Computed properties of Fe3Al2Ge (P-3m1)

This crystal was built from Fe3Al2Si (P-3m1) by replacing Si by Ge.

The geometry is from PBEsol (VASP, 500 eV cutoff) under symmetry constraints. Values from the machine-learned potential PET-OMat-S and LDA (our DFT code) follow a separate relaxation.

Computing times, on virtual CPUs of a shared AMD EPYC server
Method | k-points | One run
PBEsol (VASP) | 11×11×8 | not given
LDA (our DFT code) | 11×11×8 | 24 s on 1 CPU
PET-OMat-S | n/a | under 1 s on 1 CPU
PBEsol+DMFT (w2dynamics) | 14×14×10 | not given
One run is the wall time to compute the 6-atom cell from scratch, at fixed geometry with those k-points, plus any analysis of its bands, orbitals and charges, which differs between methods. DMFT's k-points and times are for primitive cells, which can have fewer atoms, and one run covers its bands and all the iterations of its loop.

The anisotropy is the energy with the spins across an axis, as a mean over such directions, less that with them along it. Here that axis is the crystal's main axis of symmetry. It is the spin-orbit part alone, with no dipolar or shape energy, for a perfectly ordered crystal at 0 K, from the magnetic force theorem on a finer k-mesh than the one listed (in the first method, 19×19×13). In tests on 17 metals, PBEsol gave the measured sign for 16, but came within a factor of two for only 10. Bulk Fe3Al2Ge was computed with parallel spins. At its relaxed geometry under PBEsol, the lower of two antiparallel starts ends within 15 meV per magnetic atom, so the true order is left open.

Trigonal, P-3m1 (No. 164), with a = 4.009 Å, c = 4.913 Å
Al 2d (2/3, 1/3, 0.154)
Ge 1b (0, 0, 1/2)
Fe 1a (0, 0, 0), 2d (1/3, 2/3, 0.344)

Method | Formation energy (eV/atom) | Spin moment per atom (μB) | Volume per atom (Å³) | Magnetocrystalline anisotropy per volume (positive for an easy axis), in MJ/m³
PBEsol | −0.342 | 0.17 | 11.40 | 0.01
PET-OMat-S | −0.266 | n/a | 11.78 | n/a
LDA | −0.409 | 0.13 | 11.04 | n/a

It has no band gap in PBEsol, and the states at the Fermi level are mainly Fe d. r2SCAN-L in the program VASP has no result, as it failed a test of convergence. r2SCAN in our DFT code has no result, as its electronic state failed the program's own checks. Dynamical mean-field theory (PBEsol+DMFT in w2dynamics; U = 6.6 eV and J = 0.82 eV on Fe d) describes the paramagnet at 600 K. Such results depend on U and J. The paramagnet is a Fermi liquid. It has a mass enhancement of 1.5 and no large unscreened d moment.

At 0 K, PBEsol in our DFT code finds no imaginary vibration at the zone centre.